Orthorhombic TiTa2C2 from first principles

TiTa2C2 was built from TiV2C2 (Immm) by replacing V by Ta.

The geometry is from r2SCAN (500 eV cutoff) under symmetry constraints. Values from the hybrid HSE06 follow a separate relaxation.

Computing times, on virtual CPUs of a shared AMD EPYC server
Method | k-points | One run
r2SCAN | 12×12×12 | 60 s on 1 CPU
r2SCAN+D3(BJ) | 12×12×12 | 35 s on 1 CPU
HSE06 | 10×10×10 | 32 s on 6 CPUs
One run is the wall time to compute the 5-atom cell from scratch, at fixed geometry with those k-points, plus any analysis of its bands, orbitals and charges, which differs between methods.

The formation energy's elemental references include diamond-cubic C. The plasma energy is the unscreened one, from the bands' slopes on the Fermi surface, which was sampled on a fine grid of its own, and not on the k-mesh. It is not the plasmon's energy, which is shifted by transitions between bands. Among metals that have been measured, Drude fits to optical data mostly come within 10% of such values for simple and noble metals. They are up to about 40% lower for transition metals and their compounds, and lower still for strongly correlated ones. The mean over directions is a root mean square. Spin-orbit coupling can matter with Ta: in tests on metals with 5d elements, it lowered the plasma energy by 5% typically and 17% at most. The resistivity is only the part that phonons cause in a perfect, ordered crystal, by the Boltzmann equation with harmonic phonons and no thermal expansion. In tests, half of 74 compounds measured 1.1 to 2 times r2SCAN's value, or 1.2 to 2.1 times PBEsol's, in part from their defects. A quarter measured more, carbides often several times as much, and a few about a third less than was computed. Spin-orbit coupling is left out, and can matter with Ta: in tests with Ta, W, Re, Ir and Pt, leaving it out put the resistivity 4 to 36% low. The mean over directions is the inverse of the mean conductivity, and is near a polycrystal's value. HSE06 tends to make a metal's bands too wide and its moments too large, so a GGA is often nearer to measurement.

The crystal is orthorhombic (Immm). Its primitive cell in extended XYZ format, in Å:
5
Lattice="-3.1336 0 0 0 4.3584 0 1.5668 -2.1792 -4.6574" pbc="T T T"
C 0 2.179 -3.131
C -1.567 0 -1.526
Ti 0 0 0
Ta -1.567 2.179 -1.664
Ta 0 0 -2.993

Property | Method and value
Formation energy (eV/atom) | r2SCAN gives −0.774, HSE06 gives −0.789
Volume per atom (Å³) | r2SCAN gives 12.72, HSE06 gives 12.61
Resistivity from phonons at 300 K (mean over directions), in μΩ cm | r2SCAN gives 24.6
Drude plasma energy (mean over directions), in eV | r2SCAN gives 4.55

It has no band gap in r2SCAN, and the states at the Fermi level are mainly Ta d and Ti d. It has none in HSE06 either.

At 0 K, r2SCAN finds no imaginary vibration in a supercell of 625 atoms.